Relaxed structures: TaNbCo3Cu3

Biaxial strain was applied to TaNbCo3Cu3 in the (11-20) plane. Positive strain is tensile. Indices refer to the conventional cell of the ordered crystal (P-6m2). The atoms and the rest of the lattice relaxed, so that the only stress is the imposed one.

TaNbCo3Cu3 (P-6m2), relaxed in r2SCAN:
{"group": "P-6m2", "cell": {"a": 5.208, "c": 4.202}, "sites": [["Co", "3j", 0.3222, 0.1611, 0], ["Cu", "3k", 0.1579, 0.3157, 0.5], ["Nb", "1f", "2/3", "1/3", 0.5], ["Ta", "1c", "1/3", "2/3", 0]]}

TaNbCo3Cu3 (P-6m2), relaxed in PBEsol:
{"group": "P-6m2", "cell": {"a": 5.184, "c": 4.191}, "sites": [["Co", "3j", 0.1612, 0.3224, 0], ["Cu", "3k", 0.3164, 0.1582, 0.5], ["Nb", "1d", "1/3", "2/3", 0.5], ["Ta", "1e", "2/3", "1/3", 0]]}

TaNbCo3Cu3 (P-6m2), -1.2% biaxial strain in the (11-20) plane, relaxed in r2SCAN:
{"group": "Amm2", "cell": {"a": 4.151, "b": 5.274, "c": 8.912}, "sites": [["Co", "2a", 0, 0, 0.839], ["Co", "4d", 0, 0.2414, 0.0815], ["Cu", "2b", 0.5, 0, 0.1582], ["Cu", "4e", 0.5, 0.2333, 0.9198], ["Nb", "2b", 0.5, 0, 0.6637], ["Ta", "2a", 0, 0, 0.3362]]}

TaNbCo3Cu3 (P-6m2), -1.2% biaxial strain in the (11-20) plane, relaxed in PBEsol:
{"group": "Amm2", "cell": {"a": 4.141, "b": 5.25, "c": 8.871}, "sites": [["Co", "2a", 0, 0, 0.8387], ["Co", "4d", 0, 0.2413, 0.0816], ["Cu", "2b", 0.5, 0, 0.1588], ["Cu", "4e", 0.5, 0.2337, 0.9197], ["Nb", "2b", 0.5, 0, 0.6636], ["Ta", "2a", 0, 0, 0.3364]]}

TaNbCo3Cu3 (P-6m2), +1.2% biaxial strain in the (11-20) plane, relaxed in r2SCAN:
{"group": "Amm2", "cell": {"a": 4.252, "b": 5.15, "c": 9.129}, "sites": [["Co", "2a", 0, 0, 0.1611], ["Co", "4d", 0, 0.2417, 0.9202], ["Cu", "2b", 0.5, 0, 0.8425], ["Cu", "4e", 0.5, 0.24, 0.0779], ["Nb", "2b", 0.5, 0, 0.3308], ["Ta", "2a", 0, 0, 0.6693]]}

TaNbCo3Cu3 (P-6m2), +1.2% biaxial strain in the (11-20) plane, relaxed in PBEsol:
{"group": "Amm2", "cell": {"a": 4.242, "b": 5.127, "c": 9.086}, "sites": [["Co", "2a", 0, 0, 0.1611], ["Co", "4d", 0, 0.2421, 0.9202], ["Cu", "2b", 0.5, 0, 0.8423], ["Cu", "4e", 0.5, 0.2405, 0.0781], ["Nb", "2b", 0.5, 0, 0.3308], ["Ta", "2a", 0, 0, 0.6693]]}

TaNbCo3Cu3 (P-6m2), +2.4% biaxial strain in the (11-20) plane, relaxed in r2SCAN:
{"group": "Amm2", "cell": {"a": 4.303, "b": 5.1, "c": 9.237}, "sites": [["Co", "2a", 0, 0, 0.161], ["Co", "4d", 0, 0.2419, 0.9208], ["Cu", "2b", 0.5, 0, 0.8431], ["Cu", "4e", 0.5, 0.2427, 0.0769], ["Nb", "2b", 0.5, 0, 0.3284], ["Ta", "2a", 0, 0, 0.672]]}

TaNbCo3Cu3 (P-6m2), +2.4% biaxial strain in the (11-20) plane, relaxed in PBEsol:
{"group": "Amm2", "cell": {"a": 4.292, "b": 5.078, "c": 9.194}, "sites": [["Co", "2a", 0, 0, 0.1608], ["Co", "4d", 0, 0.2423, 0.9207], ["Cu", "2b", 0.5, 0, 0.843], ["Cu", "4e", 0.5, 0.2432, 0.0772], ["Nb", "2b", 0.5, 0, 0.3284], ["Ta", "2a", 0, 0, 0.6721]]}

TaNbCo3Cu3 (P-6m2), +2.4% biaxial strain in the (11-20) plane, other dimensions held, relaxed in r2SCAN:
{"group": "Amm2", "cell": {"a": 4.303, "b": 5.208, "c": 9.237}, "sites": [["Co", "2a", 0, 0, 0.1612], ["Co", "4d", 0, 0.2418, 0.9201], ["Cu", "2b", 0.5, 0, 0.8428], ["Cu", "4e", 0.5, 0.2401, 0.0778], ["Nb", "2b", 0.5, 0, 0.3305], ["Ta", "2a", 0, 0, 0.6697]]}

TaNbCo3Cu3 (P-6m2), +2.4% biaxial strain in the (11-20) plane, other dimensions held, relaxed in PBEsol:
{"group": "Amm2", "cell": {"a": 4.292, "b": 5.184, "c": 9.194}, "sites": [["Co", "2a", 0, 0, 0.1612], ["Co", "4d", 0, 0.2422, 0.92], ["Cu", "2b", 0.5, 0, 0.8426], ["Cu", "4e", 0.5, 0.2407, 0.078], ["Nb", "2b", 0.5, 0, 0.3305], ["Ta", "2a", 0, 0, 0.6698]]}
